Relaxed structures: Ir3NiSi2

In Ir3NiSi2, a fraction x of the Ir atoms was replaced by Co. Every composition used one cell of 12 atoms with 6 of these sites, and the atoms and the lattice relaxed.

Ir3NiSi2 (P-4m2), relaxed in vdW-DF3-opt1 (Quantum ESPRESSO):
{"group": "P-4m2", "cell": {"a": 3.916, "c": 5.564}, "sites": [["Ir", "1b", 0.5, 0.5, 0], ["Ir", "1c", 0.5, 0.5, 0.5], ["Ir", "1d", 0, 0, 0.5], ["Ni", "1a", 0, 0, 0], ["Si", "2g", 0, 0.5, 0.7532]]}

Ir3NiSi2 (P-4m2), relaxed in LDA (VASP):
{"group": "P-4m2", "cell": {"a": 3.888, "c": 5.531}, "sites": [["Ir", "1b", 0.5, 0.5, 0], ["Ir", "1c", 0.5, 0.5, 0.5], ["Ir", "1d", 0, 0, 0.5], ["Ni", "1a", 0, 0, 0], ["Si", "2g", 0, 0.5, 0.7544]]}

Ir3NiSi2 (P-4m2), relaxed in HSEsol (our DFT code):
{"group": "P-4m2", "cell": {"a": 3.882, "c": 5.489}, "sites": [["Ir", "1b", 0.5, 0.5, 0], ["Ir", "1c", 0.5, 0.5, 0.5], ["Ir", "1d", 0, 0, 0.5], ["Ni", "1a", 0, 0, 0], ["Si", "2g", 0, 0.5, 0.7505]]}

CoIr2NiSi2 (I-4), relaxed in PBEsol (our DFT code):
{"group": "I-4", "cell": {"a": 5.431, "c": 10.91}, "sites": [["Co", "2a", 0, 0, 0], ["Co", "2c", 0, 0.5, 0.25], ["Ir", "2b", 0, 0, 0.5], ["Ir", "2d", 0, 0.5, 0.75], ["Ir", "4f", 0, 0.5, 0.0029], ["Ni", "4e", 0, 0, 0.2501], ["Si", "8g", 0.2415, 0.7522, 0.1276]]}

CoIr2NiSi2 (I-4), relaxed in r2SCAN+rVV10 (our DFT code):
{"group": "I-4", "cell": {"a": 5.44, "c": 10.883}, "sites": [["Co", "2a", 0, 0, 0], ["Co", "2d", 0, 0.5, 0.75], ["Ir", "2b", 0, 0, 0.5], ["Ir", "2c", 0, 0.5, 0.25], ["Ir", "4e", 0, 0, 0.2465], ["Ni", "4f", 0, 0.5, 0.5006], ["Si", "8g", 0.2425, 0.2523, 0.877]]}

Co3Ir3Ni2Si4 (I-42m), relaxed in PBEsol (our DFT code):
{"group": "I-42m", "cell": {"a": 5.404, "c": 10.711}, "sites": [["Co", "2a", 0, 0, 0], ["Co", "4d", 0, 0.5, 0.25], ["Ir", "2b", 0, 0, 0.5], ["Ir", "4c", 0, 0.5, 0], ["Ni", "4e", 0, 0, 0.2498], ["Si", "8i", 0.245, 0.245, 0.8695]]}

Co3Ir3Ni2Si4 (I-42m), relaxed in vdW-DF3-opt1 (Quantum ESPRESSO):
{"group": "I-42m", "cell": {"a": 5.421, "c": 10.736}, "sites": [["Co", "2a", 0, 0, 0], ["Co", "4d", 0, 0.5, 0.25], ["Ir", "2b", 0, 0, 0.5], ["Ir", "4c", 0, 0.5, 0], ["Ni", "4e", 0, 0, 0.2497], ["Si", "8i", 0.2448, 0.2448, 0.8693]]}

Co3Ir3Ni2Si4 (I-42m), relaxed in LDA (VASP):
{"group": "I-42m", "cell": {"a": 5.377, "c": 10.656}, "sites": [["Co", "2a", 0, 0, 0], ["Co", "4d", 0, 0.5, 0.25], ["Ir", "2b", 0, 0, 0.5], ["Ir", "4c", 0, 0.5, 0], ["Ni", "4e", 0, 0, 0.2502], ["Si", "8i", 0.2442, 0.2442, 0.8684]]}

Co3Ir3Ni2Si4 (I-42m), relaxed in r2SCAN+rVV10 (our DFT code):
{"group": "I-42m", "cell": {"a": 5.411, "c": 10.688}, "sites": [["Co", "2a", 0, 0, 0], ["Co", "4d", 0, 0.5, 0.25], ["Ir", "2b", 0, 0, 0.5], ["Ir", "4c", 0, 0.5, 0], ["Ni", "4e", 0, 0, 0.2492], ["Si", "8i", 0.2454, 0.2454, 0.8702]]}

Co3Ir3Ni2Si4 (I-42m), relaxed in HSE06 (our DFT code):
{"group": "I-42m", "cell": {"a": 5.414, "c": 10.637}, "sites": [["Co", "2a", 0, 0, 0], ["Co", "4d", 0, 0.5, 0.25], ["Ir", "2b", 0, 0, 0.5], ["Ir", "4c", 0, 0.5, 0], ["Ni", "4e", 0, 0, 0.2483], ["Si", "8i", 0.246, 0.246, 0.8712]]}

Co3Ir3Ni2Si4 (I-42m), relaxed in HSEsol (our DFT code):
{"group": "I-42m", "cell": {"a": 5.376, "c": 10.557}, "sites": [["Co", "2a", 0, 0, 0], ["Co", "4d", 0, 0.5, 0.25], ["Ir", "2b", 0, 0, 0.5], ["Ir", "4c", 0, 0.5, 0], ["Ni", "4e", 0, 0, 0.2486], ["Si", "8i", 0.2454, 0.2454, 0.8705]]}

Co5IrNi2Si4 (I-42m), relaxed in PBEsol (our DFT code):
{"group": "I-42m", "cell": {"a": 5.269, "c": 10.587}, "sites": [["Co", "2a", 0, 0, 0], ["Co", "4c", 0, 0.5, 0], ["Co", "4e", 0, 0, 0.2496], ["Ir", "2b", 0, 0, 0.5], ["Ni", "4d", 0, 0.5, 0.25], ["Si", "8i", 0.2433, 0.2433, 0.1259]]}

Co5IrNi2Si4 (I-42m), relaxed in r2SCAN+rVV10 (our DFT code):
{"group": "I-42m", "cell": {"a": 5.275, "c": 10.556}, "sites": [["Co", "2a", 0, 0, 0], ["Co", "4c", 0, 0.5, 0], ["Co", "4e", 0, 0, 0.2491], ["Ir", "2b", 0, 0, 0.5], ["Ni", "4d", 0, 0.5, 0.25], ["Si", "8i", 0.2434, 0.2434, 0.1254]]}

Co3NiSi2 (P-4m2), relaxed in r2SCAN (our DFT code):
{"group": "P-4m2", "cell": {"a": 3.694, "c": 5.226}, "sites": [["Co", "1b", 0.5, 0.5, 0], ["Co", "1c", 0.5, 0.5, 0.5], ["Co", "1d", 0, 0, 0.5], ["Ni", "1a", 0, 0, 0], ["Si", "2g", 0, 0.5, 0.7453]]}

Co3NiSi2 (P-4m2), relaxed in PBEsol (our DFT code):
{"group": "P-4m2", "cell": {"a": 3.685, "c": 5.222}, "sites": [["Co", "1b", 0.5, 0.5, 0], ["Co", "1c", 0.5, 0.5, 0.5], ["Co", "1d", 0, 0, 0.5], ["Ni", "1a", 0, 0, 0], ["Si", "2g", 0, 0.5, 0.746]]}

Co3NiSi2 (P-4m2), relaxed in vdW-DF3-opt1 (Quantum ESPRESSO):
{"group": "P-4m2", "cell": {"a": 3.692, "c": 5.23}, "sites": [["Co", "1b", 0.5, 0.5, 0], ["Co", "1c", 0.5, 0.5, 0.5], ["Co", "1d", 0, 0, 0.5], ["Ni", "1a", 0, 0, 0], ["Si", "2g", 0, 0.5, 0.7456]]}

Co3NiSi2 (P-4m2), relaxed in LDA (VASP):
{"group": "P-4m2", "cell": {"a": 3.658, "c": 5.184}, "sites": [["Co", "1b", 0.5, 0.5, 0], ["Co", "1c", 0.5, 0.5, 0.5], ["Co", "1d", 0, 0, 0.5], ["Ni", "1a", 0, 0, 0], ["Si", "2g", 0, 0.5, 0.7462]]}

Co3NiSi2 (P-4m2), relaxed in r2SCAN+rVV10 (our DFT code):
{"group": "P-4m2", "cell": {"a": 3.686, "c": 5.214}, "sites": [["Co", "1b", 0.5, 0.5, 0], ["Co", "1c", 0.5, 0.5, 0.5], ["Co", "1d", 0, 0, 0.5], ["Ni", "1a", 0, 0, 0], ["Si", "2g", 0, 0.5, 0.7454]]}

Co3NiSi2 (P-4m2), relaxed in HSE06 (our DFT code):
{"group": "P-4m2", "cell": {"a": 3.672, "c": 5.187}, "sites": [["Co", "1b", 0.5, 0.5, 0], ["Co", "1c", 0.5, 0.5, 0.5], ["Co", "1d", 0, 0, 0.5], ["Ni", "1a", 0, 0, 0], ["Si", "2g", 0, 0.5, 0.7429]]}
